Relaxed structures: Cu2GeS3

In Cu2GeS3, one Ge atom in 5 was replaced by Ag or Pt. All runs used one cell of 30 atoms, in which the atoms and the lattice relaxed.

Ag substituting for Ge in Cu2GeS3 (Imm2), 1 in 5, relaxed in r2SCAN:
30
Lattice="-5.5949 -5.564 -2.6669 -5.5949 5.564 -2.6669 7.457 0 -5.3278" pbc="T T T"
S -1.667 0 -9.263
Cu -1.799 -1.899 -7.997
Cu -1.799 1.899 -7.997
S -3.708 -1.844 -6.765
S -3.708 1.844 -6.765
S 0.051 -1.888 -6.666
S 3.729 -1.847 -6.69
S 3.729 1.847 -6.69
S 0.051 1.888 -6.666
Ge -3.708 0 -5.517
Ge 0.001 0 -5.49
Cu -3.794 -3.649 -5.373
Ge -7.496 0 -5.44
Ge 3.74 0 -5.418
Cu -3.794 3.649 -5.373
Cu -0.051 -3.708 -5.301
Cu -0.051 3.708 -5.301
S -5.615 -3.592 -4.127
S -5.546 0 -4.081
S -1.874 0 -4.052
S -5.615 3.592 -4.127
S -1.938 -3.71 -4.041
S 1.82 0 -4.041
S 5.412 0 -3.951
S -1.938 3.71 -4.041
Cu -5.568 -1.883 -2.714
Cu -1.859 -1.915 -2.671
Cu -5.568 1.883 -2.714
Cu -1.859 1.915 -2.671
Ag 0.027 0 -0.032

Ag substituting for Ge in Cu2GeS3 (Imm2), 1 in 5, relaxed in PBEsol:
30
Lattice="-5.5629 -5.5258 -2.6407 -5.5629 5.5258 -2.6407 7.4135 0 -5.2735" pbc="T T T"
S -1.704 0 -9.161
Cu -1.794 -1.88 -7.914
Cu -1.794 1.88 -7.914
S -3.69 -1.855 -6.706
S -3.69 1.855 -6.706
S 0.047 -1.899 -6.617
S 3.71 -1.859 -6.638
S 0.047 1.899 -6.617
S 3.71 1.859 -6.638
Ge -3.691 0 -5.451
Ge -7.462 0 -5.385
Ge 0 0 -5.432
Ge 3.727 0 -5.362
Cu -3.767 -3.633 -5.325
Cu -3.767 3.633 -5.325
Cu -0.046 -3.684 -5.247
Cu -0.046 3.684 -5.247
S -5.581 -3.567 -4.084
S -5.581 3.567 -4.084
S -1.924 -3.662 -4.018
S -5.53 0 -4.003
S -1.861 0 -3.97
S 1.818 0 -3.969
S -1.924 3.662 -4.018
S 5.425 0 -3.9
Cu -5.539 -1.859 -2.683
Cu -1.849 -1.888 -2.655
Cu -5.539 1.859 -2.683
Cu -1.849 1.888 -2.655
Ag 0.025 0 -0.046

Ag substituting for Ge in Cu2GeS3 (Imm2), 1 in 5, relaxed in HSE06:
30
Lattice="-5.6053 -5.5585 -2.7119 -5.6053 5.5585 -2.7119 7.4729 0 -5.4219" pbc="T T T"
S -1.633 0 -9.436
Cu -1.793 -1.903 -8.124
Cu -1.793 1.903 -8.124
S -3.715 -1.829 -6.858
S -3.715 1.829 -6.858
S 0.059 -1.872 -6.763
S 3.725 -1.827 -6.791
S 3.725 1.827 -6.791
S 0.059 1.872 -6.763
Ge -3.705 0 -5.628
Ge 0.008 0 -5.608
Cu -3.798 -3.641 -5.456
Ge -7.501 0 -5.523
Ge 3.73 0 -5.528
Cu -3.798 3.641 -5.456
Cu -0.058 -3.71 -5.381
Ag -11.183 0 -5.41
Cu -0.058 3.71 -5.381
S -5.625 -3.66 -4.205
S -5.536 0 -4.2
S -1.873 0 -4.201
S 1.818 0 -4.174
S -5.625 3.66 -4.205
S -1.936 -3.727 -4.073
S -1.936 3.727 -4.073
S 5.375 0 -4.048
Cu -5.576 -1.928 -2.786
Cu -5.576 1.928 -2.786
Cu -1.869 -1.927 -2.696
Cu -1.869 1.927 -2.696

Ag substituting for Ge in Cu2GeS3 (Imm2), 1 in 5, relaxed in HSE12s:
30
Lattice="-5.5984 -5.5634 -2.7281 -5.5984 5.5634 -2.7281 7.4636 0 -5.454" pbc="T T T"
Ag -3.71 0 -10.892
S -1.615 0 -9.505
Cu -1.789 -1.903 -8.176
Cu -1.789 1.903 -8.176
S -3.711 -1.82 -6.888
S -3.711 1.82 -6.888
S 0.06 -1.861 -6.794
S 3.716 -1.817 -6.821
S 3.716 1.817 -6.821
S 0.06 1.861 -6.794
Ge -3.697 0 -5.668
Ge -7.483 0 -5.555
Ge 0.007 0 -5.647
Ge 3.715 0 -5.564
Cu -3.787 -3.643 -5.485
Cu -3.787 3.643 -5.485
Cu -0.062 -3.715 -5.415
Cu -0.062 3.715 -5.415
S -1.87 0 -4.255
S -5.616 -3.678 -4.229
S -5.521 0 -4.248
S 1.81 0 -4.222
S -5.616 3.678 -4.229
S -1.93 -3.741 -4.079
S 5.348 0 -4.086
S -1.93 3.741 -4.079
Cu -5.569 -1.942 -2.805
Cu -5.569 1.942 -2.805
Cu -1.871 -1.932 -2.703
Cu -1.871 1.932 -2.703

Pt substituting for Ge in Cu2GeS3 (Imm2), 1 in 5, relaxed in r2SCAN:
30
Lattice="-5.6478 -5.5257 -2.6288 -5.6478 5.5257 -2.6288 7.5311 0 -5.2591" pbc="T T T"
Pt -3.758 0 -10.433
S -1.762 0 -9.234
Cu -1.838 -1.845 -7.9
Cu -1.838 1.845 -7.9
S -3.761 -1.846 -6.655
S -3.761 1.846 -6.655
S 0.034 -1.864 -6.617
S 3.767 -1.846 -6.625
S 3.767 1.846 -6.625
S 0.034 1.864 -6.617
Ge -7.524 0 -5.381
Ge -3.733 0 -5.429
Ge -0.001 0 -5.42
Ge 3.731 0 -5.383
Cu -0.038 -3.707 -5.273
Cu -0.038 3.707 -5.273
Cu -3.841 -3.627 -5.248
Cu -3.841 3.627 -5.248
S -5.658 -3.711 -3.974
S -1.914 -3.675 -3.993
S -5.594 0 -4.006
S -1.873 0 -3.992
S 1.828 0 -3.983
S 5.519 0 -3.995
S -5.658 3.711 -3.974
S -1.914 3.675 -3.993
Cu -5.625 -1.882 -2.697
Cu -5.625 1.882 -2.697
Cu -1.834 -1.893 -2.604
Cu -1.834 1.893 -2.604

Pt substituting for Ge in Cu2GeS3 (Imm2), 1 in 5, relaxed in PBEsol:
30
Lattice="-5.6166 -5.4934 -2.6045 -5.6166 5.4934 -2.6045 7.4901 0 -5.2119" pbc="T T T"
Pt -3.73 0 -10.383
S -1.795 0 -9.127
Cu -1.831 -1.838 -7.819
Cu -1.831 1.838 -7.819
S -3.742 -1.853 -6.611
S 0.034 -1.878 -6.57
S 3.756 -1.858 -6.577
S -3.742 1.853 -6.611
S 0.034 1.878 -6.57
S 3.756 1.858 -6.577
Ge -3.716 0 -5.369
Ge 0 0 -5.366
Ge -7.501 0 -5.32
Ge 3.728 0 -5.32
Cu -0.038 -3.685 -5.215
Cu -3.814 -3.611 -5.215
Cu -3.814 3.611 -5.215
Cu -0.038 3.685 -5.215
S -1.911 -3.638 -3.976
S -1.911 3.638 -3.976
S -5.626 -3.662 -3.95
S -5.574 0 -3.94
S -1.858 0 -3.92
S 1.825 0 -3.916
S 5.538 0 -3.942
S -5.626 3.662 -3.95
Cu -5.592 -1.858 -2.654
Cu -5.592 1.858 -2.654
Cu -1.831 -1.877 -2.596
Cu -1.831 1.877 -2.596

Pt substituting for Ge in Cu2GeS3 (Imm2), 1 in 5, relaxed in HSE06:
30
Lattice="-5.6859 -5.5585 -2.6442 -5.6859 5.5585 -2.6442 7.5789 0 -5.2834" pbc="T T T"
Pt -3.797 0 -10.382
S -1.716 0 -9.368
Cu -1.87 -1.831 -7.963
Cu -1.87 1.831 -7.963
S -3.79 -1.846 -6.658
S 3.766 -1.839 -6.652
S -3.79 1.846 -6.658
S 3.766 1.839 -6.652
S 0.013 -1.844 -6.647
S 0.013 1.844 -6.647
Ge -7.504 0 -5.463
Ge -3.748 0 -5.478
Ge -0.019 0 -5.468
Ge 3.685 0 -5.461
Cu -0.02 -3.746 -5.333
Cu -0.02 3.746 -5.333
Cu -3.857 -3.648 -5.223
Cu -3.857 3.648 -5.223
S -5.617 0 -4.074
S -1.891 0 -4.064
S 5.487 0 -4.088
S -1.883 -3.701 -3.992
S 1.821 0 -4.049
S -1.883 3.701 -3.992
S -5.691 -3.794 -3.928
S -5.691 3.794 -3.928
Cu -5.681 -1.887 -2.719
Cu -5.681 1.887 -2.719
Cu -1.836 -1.899 -2.572
Cu -1.836 1.899 -2.572

Pt substituting for Ge in Cu2GeS3 (Imm2), 1 in 5, relaxed in HSE12s:
30
Lattice="-5.6841 -5.5682 -2.657 -5.6841 5.5682 -2.657 7.5758 0 -5.3073" pbc="T T T"
Pt -3.796 0 -10.409
S -1.7 0 -9.437
Cu -1.874 -1.834 -8.005
Cu -1.874 1.834 -8.005
S -3.791 -1.84 -6.677
S 0.007 -1.834 -6.672
S 3.758 -1.831 -6.677
S -3.791 1.84 -6.677
S 0.007 1.834 -6.672
S 3.758 1.831 -6.677
Ge -7.486 0 -5.499
Ge -3.746 0 -5.508
Ge -0.024 0 -5.499
Ge 3.668 0 -5.498
Cu -0.016 -3.753 -5.366
Cu -0.016 3.753 -5.366
Cu -3.848 -3.657 -5.237
Cu -3.848 3.657 -5.237
S -5.611 0 -4.114
S -1.89 0 -4.106
S 1.813 0 -4.092
S 5.469 0 -4.133
S -1.871 -3.715 -3.998
S -1.871 3.715 -3.998
S -5.687 -3.824 -3.925
S -5.687 3.824 -3.925
Cu -5.685 -1.893 -2.731
Cu -5.685 1.893 -2.731
Cu -1.837 -1.899 -2.574
Cu -1.837 1.899 -2.574
